Relaxed structures from a DFT study of In on Y's site in Y2O3 (Ia-3)

They can include metastable forms and reference structures, such as a clean host or a free molecule. Learned potentials proposed many of the starting structures, and made any amorphous part.

A periodic cell (InO48Y31), relaxed in r2SCAN:
80
Lattice="0 0 -10.6087 0 10.6087 0 10.6087 0 0" pbc="T T T"
Y 7.972 2.283 -10.602
Y 2.645 2.99 -10.601
O 3.822 1.383 -9.566
O 6.805 3.921 -9.574
O 1.491 6.696 -9.574
O 9.143 9.251 -9.619
O 9.616 1.464 -9.254
O 1.045 3.824 -9.228
O 6.349 6.804 -9.237
O 4.248 9.12 -9.235
O 6.696 1.037 -9.119
O 3.926 4.262 -9.112
O 9.231 6.362 -9.12
O 1.355 9.618 -9.148
Y 5.312 2.651 -8.305
Y 0.009 7.974 -8.327
Y 2.987 0.011 -7.965
Y 2.305 5.314 -7.959
Y 7.614 5.307 -7.964
Y 8.325 10.602 -7.975
Y 0.009 2.647 -7.622
Y 5.297 7.96 -7.617
O 1.382 1.046 -6.787
O 9.234 4.26 -6.807
O 3.924 6.35 -6.796
O 6.687 9.569 -6.812
O 4.261 1.498 -6.683
O 6.349 3.813 -6.687
O 1.037 6.807 -6.689
O 9.567 9.114 -6.699
O 9.118 1.376 -6.362
O 6.794 6.684 -6.355
O 3.803 9.235 -6.351
O 1.497 3.927 -6.349
Y 5.303 0 -5.309
Y 2.652 2.306 -5.298
Y 7.959 2.995 -5.312
Y 5.304 5.305 -5.306
Y 10.607 5.303 -5.307
Y 2.647 7.614 -5.303
Y 7.954 8.302 -5.313
Y 0 10.607 -5.308
O 6.803 1.372 -4.261
O 3.813 3.925 -4.26
O 9.111 6.68 -4.267
O 1.489 9.231 -4.25
O 1.038 1.493 -3.914
O 9.569 3.8 -3.923
O 4.256 6.795 -3.927
O 6.343 9.112 -3.932
O 3.921 1.037 -3.803
O 6.682 4.255 -3.816
O 1.371 6.349 -3.807
O 9.225 9.564 -3.826
Y 5.305 2.647 -2.997
Y 10.595 7.963 -2.992
Y 2.993 5.301 -2.651
Y 8.3 5.297 -2.658
Y 2.283 0.008 -2.638
Y 7.618 10.594 -2.647
Y 10.6 2.635 -2.286
Y 5.297 7.956 -2.309
O 9.25 0.991 -1.466
O 1.375 4.248 -1.495
O 6.679 6.344 -1.5
O 3.911 9.569 -1.496
O 6.362 1.492 -1.38
O 4.258 3.805 -1.376
O 9.562 6.783 -1.386
O 0.991 9.143 -1.36
O 1.463 1.356 -0.993
O 9.113 3.912 -1.042
O 3.801 6.688 -1.041
O 6.783 9.225 -1.047
In -0.001 0 -0.002
Y 5.303 0.001 -0.004
Y 5.302 5.305 -0.001
Y 10.607 5.302 -0.002
Y 7.962 7.618 -0.015
Y 2.635 8.325 -0.009

A periodic cell (InO48Y31, charge +2), relaxed in r2SCAN:
80
Lattice="0 0 -10.6087 0 10.6087 0 10.6087 0 0" pbc="T T T"
Y 2.637 2.998 -10.597
Y 0.009 5.292 -10.606
Y 2.913 8.116 -10.554
O 1.298 9.553 -9.732
O 3.816 1.382 -9.58
O 6.803 3.931 -9.564
O 9.138 9.335 -9.613
O 1.526 6.686 -9.534
O 9.517 1.572 -9.228
O 1.042 3.817 -9.221
O 6.325 6.811 -9.245
O 4.262 9.125 -9.176
O 6.673 1.049 -9.128
O 3.929 4.271 -9.131
O 9.231 6.4 -9.111
Y 10.579 7.938 -8.37
Y 5.311 2.673 -8.31
Y 7.61 5.312 -7.956
Y 8.29 0.022 -7.938
Y 3.079 0.065 -7.942
Y 2.319 5.297 -7.938
Y 0.004 2.659 -7.606
Y 5.315 7.939 -7.579
O 1.371 0.944 -6.869
O 9.231 4.261 -6.819
O 3.915 6.361 -6.779
O 6.686 9.572 -6.8
O 4.252 1.468 -6.708
O 6.351 3.809 -6.693
O 1.032 6.837 -6.697
O 9.6 9.121 -6.718
O 9.149 1.364 -6.321
O 1.488 3.901 -6.343
O 6.81 6.681 -6.344
O 3.777 9.249 -6.333
Y 2.651 2.298 -5.307
Y 7.959 2.994 -5.312
Y 0.001 5.301 -5.337
Y 5.304 5.294 -5.314
Y 2.646 7.621 -5.273
Y 7.968 8.309 -5.337
Y 0.011 10.596 -5.276
Y 5.309 10.594 -5.295
O 6.787 1.37 -4.281
O 3.813 3.894 -4.288
O 9.139 6.701 -4.258
O 6.356 9.103 -3.954
O 1.501 9.214 -4.012
O 1.067 1.496 -3.927
O 9.566 3.826 -3.946
O 4.251 6.775 -3.942
O 3.914 1.028 -3.786
O 6.689 4.263 -3.813
O 1.359 6.329 -3.816
O 9.238 9.54 -3.807
Y 5.316 2.654 -3.012
Y 10.538 7.871 -3.03
Y 2.999 5.258 -2.685
Y 8.298 5.293 -2.657
Y 7.595 10.601 -2.68
Y 2.358 0.074 -2.586
Y 5.333 7.927 -2.359
Y 10.595 2.689 -2.338
O 9.188 1.074 -1.538
O 1.372 4.259 -1.494
O 6.718 6.357 -1.498
O 3.905 9.492 -1.476
O 6.328 1.483 -1.39
O 4.251 3.77 -1.39
O 9.592 6.824 -1.365
O 3.88 6.599 -1.102
O 6.786 9.233 -1.069
O 1.379 1.362 -0.99
O 9.113 3.943 -1.046
O 1.048 9.159 -0.637
Y 5.321 0.008 -0.011
In 10.367 0.259 -0.013
Y 7.898 2.349 -0.022
Y 5.344 5.258 -0.031
Y 7.943 7.648 -0.013

A periodic cell (InO48Y31, charge -2), relaxed in r2SCAN:
80
Lattice="0 0 -10.6087 0 10.6087 0 10.6087 0 0" pbc="T T T"
Y 5.304 5.321 -10.601
Y 10.6 5.296 -10.605
Y 7.97 7.636 -10.584
Y 2.646 8.28 -10.566
In 0.182 0.183 -10.426
O 3.798 1.385 -9.566
O 6.762 3.936 -9.578
O 1.492 6.612 -9.588
O 8.999 9.17 -9.411
O 1.043 3.797 -9.224
O 6.353 6.788 -9.217
O 4.343 9.122 -9.23
O 6.612 1.022 -9.115
O 9.257 1.771 -9.051
O 3.932 4.277 -9.104
O 9.211 6.293 -9.12
O 1.559 9.254 -8.835
Y 5.296 2.646 -8.312
Y 10.572 7.938 -8.271
Y 8.28 0.043 -7.963
Y 2.296 5.296 -7.964
Y 7.609 5.276 -7.962
Y 3.004 10.593 -7.955
Y 10.593 2.654 -7.604
Y 5.331 7.969 -7.607
O 1.385 1.044 -6.812
O 9.226 4.281 -6.758
O 3.936 6.345 -6.808
O 6.693 9.575 -6.777
O 4.276 1.504 -6.677
O 6.345 3.801 -6.672
O 1.031 6.762 -6.673
O 9.562 9.107 -6.642
O 9.122 1.379 -6.269
O 1.503 3.933 -6.332
O 6.811 6.676 -6.337
O 3.85 9.227 -6.328
Y 5.32 0.008 -5.304
Y 2.645 2.298 -5.313
Y 7.969 3.002 -5.277
Y 0.007 5.305 -5.288
Y 5.305 5.306 -5.303
Y 2.646 7.61 -5.333
Y 7.971 8.309 -5.289
Y 0.005 10.6 -5.314
O 6.787 1.393 -4.257
O 3.8 3.937 -4.264
O 9.119 6.684 -4.255
O 1.489 9.213 -4.316
O 1.022 1.493 -3.997
O 9.575 3.833 -3.916
O 4.27 6.812 -3.933
O 6.353 9.119 -3.925
O 3.936 1.032 -3.846
O 6.676 4.272 -3.798
O 1.392 6.353 -3.822
O 9.239 9.561 -3.791
Y 5.276 2.648 -2.999
Y 0.026 7.971 -2.973
Y 2.339 10.573 -2.671
Y 7.636 0.026 -2.638
Y 3.002 5.332 -2.639
Y 8.309 5.319 -2.638
Y 0.041 2.645 -2.329
Y 5.319 7.971 -2.3
O 9.171 1.196 -1.604
O 1.378 4.339 -1.489
O 6.683 6.352 -1.491
O 3.967 9.563 -1.502
O 6.293 1.49 -1.397
O 1.771 1.559 -1.352
O 4.28 3.851 -1.382
O 9.56 6.818 -1.37
O 1.199 9.001 -1.439
O 9.107 3.966 -1.046
O 3.833 6.694 -1.033
O 6.818 9.239 -1.05
Y 5.296 0.005 -0.009
Y 7.937 2.339 -0.036
Y 2.654 3.004 -0.016

A periodic cell (InO48Y31, charge -1, atomic moments summing to 0.7 μB), relaxed in r2SCAN:
80
Lattice="0 0 -10.6087 0 10.6087 0 10.6087 0 0" pbc="T T T"
Y 7.959 7.615 -10.606
Y 2.644 8.299 -10.602
O 3.809 1.381 -9.56
O 6.786 3.927 -9.573
O 1.492 6.666 -9.57
O 9.047 9.189 -9.496
O 9.493 1.559 -9.192
O 1.05 3.81 -9.229
O 6.343 6.787 -9.231
O 4.282 9.12 -9.229
O 6.665 1.04 -9.118
O 3.931 4.263 -9.112
O 9.225 6.325 -9.122
O 1.417 9.494 -9.052
Y 5.304 2.647 -8.306
Y 10.598 7.964 -8.302
Y 8.298 0.009 -7.966
Y 2.304 5.304 -7.963
Y 7.612 5.295 -7.965
Y 2.991 10.603 -7.962
Y 10.602 2.649 -7.618
Y 5.312 7.962 -7.615
O 1.381 1.051 -6.801
O 9.228 4.265 -6.79
O 3.929 6.348 -6.801
O 6.68 9.57 -6.79
O 4.262 1.5 -6.679
O 6.347 3.81 -6.681
O 1.037 6.787 -6.684
O 9.566 9.115 -6.668
O 6.799 6.679 -6.352
O 9.119 1.381 -6.327
O 1.499 3.932 -6.347
O 3.82 9.229 -6.345
Y -0.001 -0.001 -5.307
Y 5.304 0.001 -5.308
Y 2.646 2.305 -5.306
Y 7.962 2.995 -5.299
Y -0.001 5.303 -5.307
Y 5.304 5.305 -5.306
Y 2.645 7.613 -5.316
Y 7.959 8.303 -5.307
O 6.786 1.38 -4.267
O 3.809 3.93 -4.263
O 9.109 6.676 -4.268
O 1.488 9.226 -4.285
O 1.039 1.493 -3.945
O 9.569 3.82 -3.93
O 4.258 6.799 -3.932
O 6.342 9.111 -3.935
O 3.926 1.038 -3.824
O 6.678 4.259 -3.811
O 1.378 6.344 -3.824
O 9.226 9.558 -3.814
Y 5.294 2.646 -2.998
Y 0.003 7.959 -2.996
Y 7.615 0.005 -2.652
Y 8.303 5.304 -2.651
Y 2.994 5.312 -2.649
Y 2.308 10.6 -2.647
Y 0.009 2.645 -2.312
Y 5.304 7.96 -2.308
O 9.188 1.115 -1.564
O 1.38 4.283 -1.491
O 6.675 6.342 -1.501
O 3.941 9.567 -1.496
O 6.325 1.489 -1.384
O 4.264 3.822 -1.382
O 9.557 6.797 -1.384
O 1.114 9.048 -1.423
O 1.558 1.418 -1.117
O 6.797 9.227 -1.053
O 9.114 3.942 -1.044
O 3.82 6.681 -1.042
Y 5.303 0 -0.002
Y 7.963 2.309 -0.011
Y 2.648 2.992 -0.008
Y 5.303 5.304 -0.001
Y 10.607 5.303 -0.002
In 10.606 10.607 -0.005

A periodic cell (InO48Y31), relaxed in r2SCAN:
80
Lattice="0 0 -10.6087 0 10.6087 0 10.6087 0 0" pbc="T T T"
Y 0.02 0.017 -10.594
Y 5.293 0.009 -10.597
Y 2.644 2.994 -10.605
Y 7.957 7.618 -10.606
Y 2.66 8.321 -10.596
O 6.792 3.927 -9.571
O 1.495 6.695 -9.568
O 9.134 9.237 -9.568
O 3.767 1.363 -9.545
O 9.564 1.5 -9.231
O 1.037 3.818 -9.234
O 6.338 6.808 -9.23
O 4.255 9.142 -9.207
O 6.683 1.044 -9.118
O 3.922 4.262 -9.117
O 9.23 6.357 -9.109
O 1.418 9.605 -9.078
Y 5.294 2.642 -8.309
Y 0.017 7.969 -8.301
In 2.997 -0.001 -7.959
Y 8.305 0.001 -7.959
Y 2.303 5.305 -7.959
Y 7.608 5.303 -7.96
Y 0.015 2.642 -7.618
Y 5.294 7.965 -7.609
O 1.418 1.007 -6.841
O 9.23 4.253 -6.806
O 3.922 6.346 -6.8
O 6.683 9.564 -6.802
O 4.254 1.468 -6.71
O 6.336 3.8 -6.688
O 1.037 6.792 -6.685
O 9.563 9.109 -6.687
O 1.495 3.914 -6.351
O 3.768 9.245 -6.372
O 9.135 1.373 -6.348
O 6.794 6.681 -6.349
Y 2.659 2.289 -5.321
Y 7.957 2.992 -5.312
Y 5.3 5.303 -5.308
Y 10.607 5.298 -5.308
Y 2.646 7.614 -5.313
Y 7.955 8.3 -5.304
Y 0.021 10.591 -5.324
Y 5.294 10.601 -5.321
O 6.791 1.373 -4.273
O 3.807 3.919 -4.271
O 9.117 6.682 -4.264
O 1.492 9.223 -4.252
O 1.042 1.49 -3.947
O 9.562 3.807 -3.93
O 4.259 6.802 -3.93
O 6.34 9.116 -3.931
O 3.925 1.037 -3.819
O 6.681 4.259 -3.815
O 1.375 6.344 -3.813
O 9.233 9.57 -3.818
Y 5.3 2.65 -3.003
Y 10.607 7.957 -2.994
Y 2.306 0 -2.655
Y 7.61 0 -2.653
Y 2.998 5.304 -2.655
Y 8.298 5.306 -2.656
Y 0 2.651 -2.315
Y 5.302 7.96 -2.306
O 9.233 1.04 -1.491
O 1.375 4.266 -1.496
O 6.681 6.35 -1.494
O 3.925 9.572 -1.489
O 6.34 1.495 -1.379
O 4.258 3.808 -1.378
O 9.561 6.801 -1.378
O 1.042 9.117 -1.362
O 1.493 1.384 -1.057
O 9.116 3.927 -1.046
O 3.807 6.691 -1.039
O 6.791 9.237 -1.035
Y 7.956 2.307 -0.003
Y 5.3 5.308 -0.001
Y 10.606 5.312 0

A periodic cell (InO48Y31, charge +2), relaxed in r2SCAN:
80
Lattice="0 0 -10.6087 0 10.6087 0 10.6087 0 0" pbc="T T T"
Y 7.966 7.626 -10.605
O 3.794 1.357 -9.555
O 6.791 3.929 -9.564
O 9.183 9.234 -9.557
O 1.486 6.817 -9.515
O 9.517 1.53 -9.258
O 1.034 3.858 -9.25
O 6.337 6.817 -9.232
O 4.191 9.115 -9.225
O 6.668 1.038 -9.111
O 3.921 4.271 -9.125
O 9.23 6.35 -9.092
O 1.198 10.093 -8.537
Y 5.307 2.675 -8.314
Y 10.547 7.912 -8.225
In 3.311 0 -7.955
Y 8.303 -0.001 -7.955
Y 2.31 5.305 -7.956
Y 7.598 5.305 -7.956
Y 10.547 2.697 -7.687
Y 5.307 7.932 -7.598
O 1.197 0.512 -7.378
O 9.229 4.259 -6.82
O 3.921 6.338 -6.785
O 6.667 9.57 -6.801
O 4.191 1.494 -6.685
O 6.338 3.79 -6.681
O 1.035 6.753 -6.661
O 9.518 9.079 -6.653
O 9.184 1.375 -6.354
O 1.486 3.792 -6.399
O 3.795 9.251 -6.357
O 6.79 6.678 -6.349
Y 7.967 2.984 -5.306
Y 0.005 5.276 -5.287
Y 5.324 5.31 -5.3
Y 2.652 7.609 -5.299
Y 7.941 8.272 -5.289
Y 10.566 10.529 -5.276
Y 5.326 10.597 -5.277
Y 2.74 2.374 -5.23
O 6.812 1.368 -4.269
O 3.822 3.93 -4.25
O 9.144 6.676 -4.256
O 1.49 9.219 -4.226
O 1.067 1.484 -4.044
O 9.569 3.8 -3.935
O 4.27 6.801 -3.931
O 6.354 9.123 -3.925
O 3.951 1.061 -3.787
O 6.698 4.261 -3.814
O 1.389 6.335 -3.804
O 9.248 9.555 -3.803
Y 5.343 2.663 -2.974
Y 0.015 7.937 -2.965
Y 2.326 0 -2.651
Y 7.625 0.001 -2.652
Y 3.012 5.306 -2.65
Y 8.31 5.304 -2.651
Y 0.013 2.671 -2.337
Y 5.341 7.947 -2.329
O 9.247 1.052 -1.5
O 1.389 4.272 -1.5
O 6.697 6.349 -1.49
O 3.951 9.55 -1.515
O 6.353 1.484 -1.379
O 4.269 3.807 -1.373
O 9.567 6.81 -1.368
O 1.067 9.125 -1.258
O 1.49 1.39 -1.076
O 3.824 6.679 -1.05
O 9.144 3.932 -1.045
O 6.813 9.24 -1.036
Y 2.74 8.236 -0.074
Y 5.327 0.012 -0.026
Y 10.566 0.08 -0.026
Y 7.94 2.336 -0.016
Y 2.652 3 -0.002
Y 0.006 5.334 -0.018
Y 5.324 5.297 -0.004

A periodic cell (InO48Y31, charge -2), relaxed in r2SCAN:
80
Lattice="0 0 -10.6087 0 10.6087 0 10.6087 0 0" pbc="T T T"
Y 7.952 2.291 -10.605
Y 5.3 5.316 -10.594
Y 7.948 7.6 -10.608
Y 2.659 8.284 -10.607
Y 5.313 10.571 -10.587
O 4.04 1.546 -9.854
O 6.804 3.916 -9.573
O 1.504 6.633 -9.581
O 9.065 9.217 -9.563
O 4.402 8.9 -9.384
O 1.254 9.414 -9.255
O 9.58 1.487 -9.234
O 1.04 3.805 -9.228
O 6.393 6.757 -9.217
O 6.718 1.024 -9.108
O 3.925 4.289 -9.111
O 9.241 6.322 -9.132
Y 5.294 2.62 -8.325
Y 10.595 7.932 -8.306
Y 2.311 5.303 -7.956
Y 7.608 5.301 -7.956
Y 8.314 10.607 -7.955
In 2.909 10.585 -7.945
Y 10.599 2.668 -7.603
Y 5.298 7.983 -7.59
O 9.243 4.282 -6.781
O 3.926 6.321 -6.8
O 6.717 9.579 -6.801
O 6.394 3.852 -6.695
O 1.041 6.8 -6.681
O 9.58 9.117 -6.675
O 1.255 1.184 -6.649
O 4.414 1.719 -6.515
O 9.066 1.387 -6.346
O 1.505 3.97 -6.331
O 6.804 6.689 -6.339
O 4.017 9.083 -6.092
Y 5.313 0.038 -5.325
Y 10.602 0.025 -5.287
Y 2.661 2.32 -5.304
Y 7.947 3.006 -5.306
Y 0.009 5.311 -5.301
Y 5.299 5.288 -5.319
Y 2.673 7.606 -5.294
Y 7.951 8.313 -5.304
O 9.107 6.681 -4.261
O 1.483 9.231 -4.277
O 6.83 1.398 -4.227
O 3.812 3.941 -4.239
O 1.04 1.484 -3.867
O 9.569 3.813 -3.921
O 4.274 6.766 -3.913
O 6.38 9.123 -3.916
O 3.932 1.052 -3.777
O 6.684 4.268 -3.809
O 1.373 6.348 -3.797
O 9.231 9.559 -3.802
Y 5.308 2.646 -2.982
Y 0.002 7.963 -3.007
Y 3.004 5.304 -2.651
Y 8.305 5.302 -2.651
Y 7.617 10.607 -2.651
Y 2.31 0 -2.65
Y 0.001 2.641 -2.295
Y 5.308 7.961 -2.319
O 9.233 1.043 -1.498
O 1.371 4.259 -1.508
O 6.684 6.338 -1.495
O 3.93 9.552 -1.523
O 6.385 1.484 -1.389
O 4.275 3.845 -1.393
O 9.569 6.791 -1.382
O 1.041 9.121 -1.433
O 3.813 6.666 -1.063
O 6.83 9.206 -1.076
O 1.481 1.375 -1.022
O 9.107 3.923 -1.042
Y 2.673 3.002 -0.011
Y 0.009 5.293 -0.001
Y 10.604 10.581 -0.009

A periodic cell (InO48Y31, charge -1, atomic moments summing to 0.8 μB), relaxed in r2SCAN:
80
Lattice="0 0 -10.6087 0 10.6087 0 10.6087 0 0" pbc="T T T"
Y 5.297 5.31 -10.604
Y 2.651 8.303 -10.604
Y 5.298 10.596 -10.595
O 3.885 1.435 -9.671
O 6.798 3.925 -9.574
O 1.493 6.665 -9.574
O 9.094 9.229 -9.568
O 4.314 9.032 -9.29
O 9.566 1.494 -9.235
O 1.038 3.812 -9.233
O 6.359 6.783 -9.226
O 1.322 9.507 -9.177
O 6.696 1.039 -9.118
O 3.922 4.273 -9.117
O 9.23 6.341 -9.123
Y 5.295 2.635 -8.313
Y 10.605 7.952 -8.304
In 2.961 0.002 -7.961
Y 8.303 0 -7.959
Y 2.304 5.305 -7.959
Y 7.604 5.304 -7.959
Y 10.606 2.656 -7.613
Y 5.294 7.974 -7.604
O 9.231 4.269 -6.795
O 3.922 6.336 -6.801
O 6.696 9.569 -6.801
O 1.323 1.099 -6.74
O 6.359 3.827 -6.691
O 1.037 6.796 -6.684
O 9.566 9.115 -6.683
O 4.316 1.58 -6.626
O 9.095 1.38 -6.348
O 1.494 3.943 -6.344
O 6.797 6.685 -6.344
O 3.883 9.177 -6.25
Y 0 0.004 -5.305
Y 5.298 0.014 -5.324
Y 2.651 2.305 -5.312
Y 7.948 3 -5.31
Y 0 5.306 -5.306
Y 5.297 5.3 -5.314
Y 2.656 7.614 -5.307
Y 7.95 8.308 -5.306
O 3.807 3.932 -4.257
O 9.108 6.682 -4.263
O 1.484 9.228 -4.264
O 6.807 1.387 -4.25
O 1.036 1.489 -3.908
O 9.56 3.812 -3.927
O 4.261 6.788 -3.924
O 6.354 9.118 -3.926
O 3.923 1.046 -3.802
O 6.678 4.264 -3.813
O 1.37 6.347 -3.807
O 9.225 9.563 -3.809
Y 5.3 2.647 -2.996
Y 10.605 7.961 -3.003
Y 2.303 0.001 -2.654
Y 7.606 0 -2.655
Y 2.995 5.304 -2.655
Y 8.298 5.304 -2.655
Y 10.606 2.648 -2.306
Y 5.3 7.962 -2.313
O 9.225 1.046 -1.5
O 1.37 4.263 -1.502
O 6.678 6.345 -1.496
O 3.923 9.562 -1.507
O 6.355 1.491 -1.384
O 4.262 3.822 -1.385
O 9.561 6.796 -1.382
O 1.037 9.12 -1.4
O 3.806 6.677 -1.054
O 6.807 9.221 -1.059
O 1.483 1.381 -1.043
O 9.108 3.927 -1.047
Y 7.95 2.301 -0.002
Y 2.656 2.995 -0.003
Y -0.001 5.302 -0.002
Y 7.948 7.609 0
Y 0 10.605 -0.003

A periodic cell (InO48Y31, charge +2), relaxed in r2SCAN:
80
Lattice="0 0 -10.6087 0 10.6087 0 10.6087 0 0" pbc="T T T"
Y 2.688 3.012 -10.561
Y 0.019 5.285 -10.586
Y 5.354 5.281 -10.604
Y 7.981 7.654 -10.607
Y 7.922 2.344 -10.527
Y 2.854 8.201 -10.445
In 0.112 0.127 -10.323
O 1.514 6.67 -9.563
O 9.192 9.296 -9.582
O 3.842 1.378 -9.548
O 6.834 3.909 -9.544
O 9.589 1.523 -9.264
O 1.06 3.818 -9.204
O 6.365 6.804 -9.229
O 4.34 9.115 -9.198
O 1.452 9.549 -9.239
O 6.683 1.04 -9.114
O 3.96 4.273 -9.084
O 9.244 6.367 -9.12
Y 5.311 2.657 -8.26
Y 0.016 7.944 -8.315
Y 3.025 0.02 -7.936
Y 2.323 5.3 -7.919
Y 7.632 5.31 -7.937
Y 8.3 10.597 -7.941
Y 0.019 2.675 -7.587
Y 5.318 7.924 -7.571
O 1.384 1.024 -6.82
O 9.247 4.267 -6.783
O 3.921 6.347 -6.758
O 6.681 9.561 -6.803
O 4.264 1.484 -6.669
O 6.367 3.804 -6.666
O 1.046 6.811 -6.667
O 9.586 9.113 -6.722
O 9.133 1.373 -6.362
O 6.793 6.655 -6.35
O 1.504 3.92 -6.325
O 3.786 9.23 -6.336
Y 7.94 8.285 -5.364
Y 2.673 2.316 -5.302
Y 7.972 2.985 -5.3
Y 0.017 5.301 -5.29
Y 5.312 5.288 -5.288
Y 2.644 7.616 -5.256
Y 5.29 10.593 -5.303
Y 10.604 10.606 -5.315
O 6.793 1.349 -4.272
O 3.832 3.902 -4.239
O 9.106 6.684 -4.25
O 1.475 9.225 -4.118
O 9.139 9.543 -3.967
O 1.072 1.52 -3.93
O 9.595 3.798 -3.908
O 4.252 6.77 -3.903
O 6.31 9.077 -3.937
O 3.923 1.025 -3.761
O 6.71 4.247 -3.795
O 1.355 6.356 -3.769
Y 10.467 7.966 -3.065
Y 5.341 2.648 -2.988
Y 7.565 10.511 -2.731
Y 2.286 0.09 -2.644
Y 3.008 5.285 -2.647
Y 8.316 5.271 -2.641
Y 0.083 2.683 -2.313
Y 5.286 7.918 -2.303
O 9.552 0.611 -1.743
O 10.488 9.997 -1.725
O 1.406 4.244 -1.476
O 6.724 6.351 -1.486
O 6.499 1.474 -1.389
O 4.3 3.775 -1.357
O 9.625 6.811 -1.366
O 3.744 9.497 -1.426
O 9.151 3.811 -1.059
O 6.735 9.218 -1.058
O 3.854 6.637 -1.011
O 1.484 1.371 -0.914
Y 5.318 0.03 0

A periodic cell (InO96Y63), relaxed in r2SCAN:
160
Lattice="-10.6087 -10.6087 0 -10.6087 0 -10.6087 0 -10.6087 -10.6087" pbc="T T T"
O -12.073 -11.967 -20.222
O -14.865 -14.413 -19.842
O -17.29 -16.954 -19.72
Y -13.602 -15.907 -18.566
Y -12.894 -10.616 -18.58
Y -15.912 -13.259 -18.221
Y -10.597 -7.963 -18.229
O -17.291 -14.866 -17.402
O -14.528 -11.65 -17.413
O -9.225 -9.562 -17.396
O -16.954 -19.72 -17.29
O -14.866 -17.402 -17.291
O -11.65 -12.104 -17.305
O -19.72 -17.29 -16.954
O -14.42 -14.533 -16.957
O -12.1 -9.232 -16.972
Y -13.259 -18.221 -15.912
Y -15.912 -15.912 -15.912
Y -18.566 -13.602 -15.906
Y -13.26 -12.915 -15.918
Y -10.607 -10.609 -15.915
Y -7.953 -8.299 -15.908
O -14.413 -19.842 -14.865
O -17.402 -17.291 -14.866
O -12.104 -14.536 -14.87
O -9.116 -11.987 -14.87
O -14.419 -9.231 -14.871
O -11.649 -17.414 -14.528
O -16.956 -14.42 -14.532
O -14.87 -12.104 -14.536
O -9.566 -9.117 -14.533
O -11.651 -6.801 -14.537
O -14.532 -16.957 -14.42
O -19.842 -14.865 -14.412
O -9.231 -14.871 -14.418
O -11.988 -11.651 -14.424
O -6.679 -9.565 -14.416
Y -15.906 -18.567 -13.602
Y -10.61 -13.261 -13.607
Y -18.22 -15.912 -13.259
Y -12.915 -15.918 -13.26
Y -13.607 -10.61 -13.261
Y -8.302 -10.609 -13.259
Y -2.987 -10.621 -13.253
Y -12.917 -5.308 -13.263
Y -10.616 -18.58 -12.894
Y -15.918 -13.26 -12.914
Y -5.308 -13.264 -12.917
Y -10.608 -7.957 -12.915
O -11.967 -20.222 -12.072
O -9.231 -16.972 -12.1
O -14.536 -14.871 -12.104
O -17.305 -11.65 -12.103
O -6.684 -11.651 -12.1
O -11.987 -9.567 -12.102
O -9.23 -6.347 -12.1
O -11.651 -14.425 -11.988
O -20.221 -12.073 -11.967
O -9.567 -12.103 -11.987
O -14.87 -9.117 -11.986
O -4.244 -9.116 -11.985
O -6.345 -6.798 -11.985
O -11.654 -3.821 -11.991
O -12.103 -17.305 -11.65
O -6.801 -14.537 -11.651
O -14.424 -11.988 -11.651
O -3.82 -11.992 -11.654
O -12.1 -6.684 -11.65
O -17.414 -14.528 -11.649
O -9.114 -9.229 -11.649
Y -7.963 -18.229 -10.596
Y -10.608 -15.916 -10.607
Y -13.261 -13.607 -10.61
Y -18.58 -12.895 -10.616
Y -7.957 -12.915 -10.608
Y -15.916 -10.607 -10.608
Y -10.608 -10.608 -10.608
Y -5.301 -10.609 -10.608
Y -13.26 -8.302 -10.608
Y -2.636 -8.322 -10.6
Y -7.955 -7.609 -10.607
Y -10.608 -5.301 -10.609
Y -5.304 -5.304 -10.608
Y -13.253 -2.988 -10.62
O -9.117 -14.533 -9.566
O -12.103 -11.988 -9.567
O -17.396 -9.225 -9.561
O -6.792 -9.229 -9.565
O -14.416 -6.68 -9.565
O -3.803 -6.688 -9.568
O -9.113 -3.912 -9.566
O -9.562 -17.396 -9.225
O -14.871 -14.419 -9.231
O -16.972 -12.1 -9.232
O -6.347 -12.1 -9.23
O -11.649 -9.114 -9.229
O -0.995 -9.144 -9.249
O -9.565 -6.792 -9.228
O -11.987 -14.87 -9.117
O -9.229 -11.65 -9.114
O -14.533 -9.566 -9.116
O -3.912 -9.567 -9.113
O -6.681 -6.346 -9.112
O -11.985 -4.244 -9.116
O -9.25 -0.995 -9.144
Y -10.608 -13.26 -8.301
Y -15.908 -7.953 -8.299
Y -5.299 -7.957 -8.302
Y -10.6 -2.636 -8.322
Y -8.299 -15.909 -7.953
Y -18.229 -10.597 -7.963
Y -12.915 -10.608 -7.957
Y -7.609 -10.607 -7.955
Y -8.302 -5.299 -7.957
Y -2.996 -5.305 -7.958
Y -10.607 -7.955 -7.609
Y -5.311 -2.65 -7.614
O -14.537 -11.652 -6.801
O -9.228 -9.566 -6.792
O -1.374 -6.351 -6.804
O -11.985 -6.346 -6.798
O -6.684 -4.26 -6.796
O -9.565 -14.416 -6.679
O -11.651 -12.1 -6.683
O -6.346 -9.113 -6.68
O -4.26 -6.797 -6.684
O -9.568 -3.803 -6.688
O -3.814 -3.926 -6.351
O -6.804 -1.374 -6.351
O -6.798 -11.986 -6.345
O -12.1 -9.23 -6.346
O -9.113 -6.681 -6.346
Y -13.264 -12.918 -5.308
Y -10.609 -10.608 -5.301
Y -5.304 -10.609 -5.304
Y -7.957 -8.302 -5.298
Y -2.65 -7.614 -5.31
Y -10.608 -5.304 -5.304
Y -5.304 -5.304 -5.304
Y 0.001 -5.304 -5.304
Y -7.958 -2.996 -5.305
Y -5.304 0 -5.304
O -6.796 -6.684 -4.26
O -1.496 -3.926 -4.262
O -9.116 -11.985 -4.244
O -9.567 -9.113 -3.912
O -6.351 -3.814 -3.925
O -4.263 -1.496 -3.926
O -11.991 -11.655 -3.82
O -6.688 -9.568 -3.803
O -3.926 -6.351 -3.814
Y -10.62 -13.254 -2.988
Y -5.305 -7.958 -2.995
Y -8.322 -10.6 -2.636
Y -7.614 -5.311 -2.65
O -3.926 -4.263 -1.496
O -6.351 -6.804 -1.374
O -9.144 -9.25 -0.994
Y -5.304 -5.304 0.001
In 0.001 0 0.001
